Crystal record: KNi4O5F (Cmmm)

The starting structure is that of KNb4O5F (P4/mmm), with Nb replaced by Ni.

VASP relaxed the atoms and the lattice in PBE+U, with PBE PAW potentials (O, F, K_sv, Ni_pv), a 520 eV cutoff, Gaussian smearing of 0.05 eV, U = 6.2 eV on Ni d and 6×6×3 k-points along the computed cell's own vectors. r2SCAN was run once at that geometry, with no U, from the same starting spins. The spins are collinear and spin–orbit coupling is left out, so no moment has an orbital part. An atom's moment is the part within a sphere round it, so the atoms' moments needn't add up to the cell's. In a test, such moments on V to Ni lay typically 0.2 to 0.4 μB from measured ordered moments. In a test, a search of spin orders like the one below ended with antiparallel spins for three in four known antiferromagnets, and with parallel ones for seven in eight ferromagnets.

Computing times, on virtual CPUs of a shared Intel Xeon server
Method | k-points | Work | Runs | Total CPU time
PBE+U (VASP) | 6×6×3 | 1 cell of 11 atoms, relaxed | 23 | 19 h
r2SCAN (VASP) | 6×6×3 | 1 cell of 11 atoms, fixed geometry | 1 | 49 min
A total includes any relaxation, mostly from another method's geometry, and further runs for band edges, spin states, other properties or references, whose cells and meshes can differ.

The relaxed crystal lies within 0.1 Å of the higher symmetry P4/mmm. In a test of crystals so near a higher symmetry, about one in twenty had stopped over 1 meV per atom short of its minimum. In a metal, r2SCAN tends to overstate moments. The PBE+U formation energy is against the pure elements, each relaxed by the same method but with no U on Ni. It includes the fitted corrections of Wang et al. (2021) that the Materials Project uses: −0.687 eV for each O, −0.462 eV for each F and −2.541 eV for each Ni. In a test on known compounds, such values lay typically 0.05 eV per atom from measured enthalpies, and over 0.18 in one case of ten. It doesn't show whether the crystal is stable against other compounds.

Property | Method and value
Net spin moment of the 11-atom cell | PBE+U gives 5.00 μB, r2SCAN gives 4.92 μB
Formation energy | PBE+U gives −1.029 eV/atom
Volume | PBE+U gives 11.61 Å³ per atom

In PBE+U the state given has parallel spins, and no gap or one of under 0.1 eV. Its spins started with sizes of 1 μB on Ni. The crystal was first relaxed from a start with parallel spins, and two other patterns of signs were then tried at that geometry. The first state was taken further. The nearest other had antiparallel spins that cancel, and lay within 1 meV per atom of Ni of it, above or below. So small a difference leaves the true order open. While the symmetry was kept, the lowest of these states had partly filled d levels and no gap. So it was relaxed again with no symmetry, which lets the d orbitals fill otherwise. That lowered it by 13 meV per atom, and gave the structure and values here. The orders weren't compared again. Any distortions of under 0.02 Å were then averaged out. The crystal started in the space group P4/mmm and ended in Cmmm. That change may belong to this one state at 0 K, and need not be seen in a sample.

The crystal is orthorhombic (Cmmm). Its 11-atom cell in POSCAR format:
KNi4O5F
1.0
3.9096 0.0244 0
0.0244 3.9096 0
0 0 8.3537
O F K Ni
5 1 1 4
Direct
0.0013 0.4979 0.2222
0.0013 0.4979 0.7756
0.5013 0.9979 0.2222
0.0013 0.9979 0.9989
0.5013 0.9979 0.7756
0.5013 0.4979 0.4989
0.0013 0.9979 0.4989
0.5013 0.4979 0.2571
0.5013 0.4979 0.7408
0.5013 0.9979 0.9989
0.0013 0.4979 0.9989

Spin moments in μB, in the same order of atoms:
PBE+U: 0.25 0.25 0.24 0.21 0.24 0.05 0.00 1.71 1.71 0.16 −0.08
r2SCAN: 0.19 0.19 0.19 0.04 0.19 0.08 0.00 1.48 1.49 0.50 0.50